Computed properties of BaKAuF6 (C2)

This crystal was derived from BaAgAuF6 (P1) by replacing Ag by K.

We optimised the atoms and lattice with plane-wave r2SCAN in our DFT code, keeping the symmetry. For comparison we relaxed it with the hybrid HSE06 (our DFT code), PBEsol (our DFT code) and the machine-learned potential SevenNet-0.

Computing times, on virtual CPUs of a shared Intel Xeon server
Method | k-points | One run
r2SCAN (our DFT code) | 5×5×5 | 2.9 min on 1 CPU
PBEsol (our DFT code) | 5×5×5 | 91 s on 1 CPU
r2SCAN-L (VASP) | 5×5×5 | not given
r2SCAN+D3(BJ) (our DFT code) | 5×5×5 | 87 s on 1 CPU
HSE06 (our DFT code) | 3×3×3 | 66 s on 1 CPU
HSE03 (our DFT code) | 3×3×3 | 1.9 min on 1 CPU
SevenNet-0 | n/a | under 1 s on 1 CPU
One run is the wall time to compute the 9-atom cell from scratch, at fixed geometry with those k-points, plus any analysis of its bands, orbitals and charges, which differs between methods. Semilocal runs correct the energies, forces and stresses of HSE06 (our DFT code) and HSE03 (our DFT code) for a coarse k-mesh, and a single run's time leaves them out.

An atom moved by 1.0 Å as the cell relaxed, so its bonds may not be those that it was built with. To within 0.02 Å, the relaxed crystal has the higher symmetry F222. A machine-learned potential finds that this structure, once disturbed, distorts and gains at least 30 meV per atom. In a test of crystals so near a higher symmetry, about one in twenty had stopped over 1 meV per atom short of its minimum. The HSE06 k-mesh is coarse, which can put its gap about 0.05 eV off.

Monoclinic, C2 (No. 5), with a = 7.570 Å, b = 6.325 Å, c = 8.139 Å, β = 117.7°
F 4c (0.317, 0.498, 0.134), 4c (0.276, 0.494, 0.683), 4c (0.093, 0.500, 0.317)
K 2b (0, 0.997, 1/2)
Ba 2a (0, 0.747, 0)
Au 2b (0, 0.497, 1/2)

Ba has 8 F at 2.65 to 2.81 Å.

At 0 K, r2SCAN finds it unstable, with imaginary vibration at the zone centre (down to 30i cm⁻¹).

Band gap (eV): r2SCAN gives 1.99, HSE06 gives 3.63, PBEsol gives 1.65
Formation energy (eV/atom): r2SCAN gives −2.531, HSE06 gives −2.404, PBEsol gives −2.331, SevenNet-0 gives −2.338
Volume per atom (Å³): r2SCAN gives 19.17, HSE06 gives 19.81, PBEsol gives 19.02, SevenNet-0 gives 20.61
Highest TO phonon at Γ (cm⁻¹): r2SCAN gives 626, HSE06 gives 642, PBEsol gives 616, SevenNet-0 gives 576

In r2SCAN the gap is indirect; the valence edge is mainly F p; the conduction edge is mainly Au d and F p.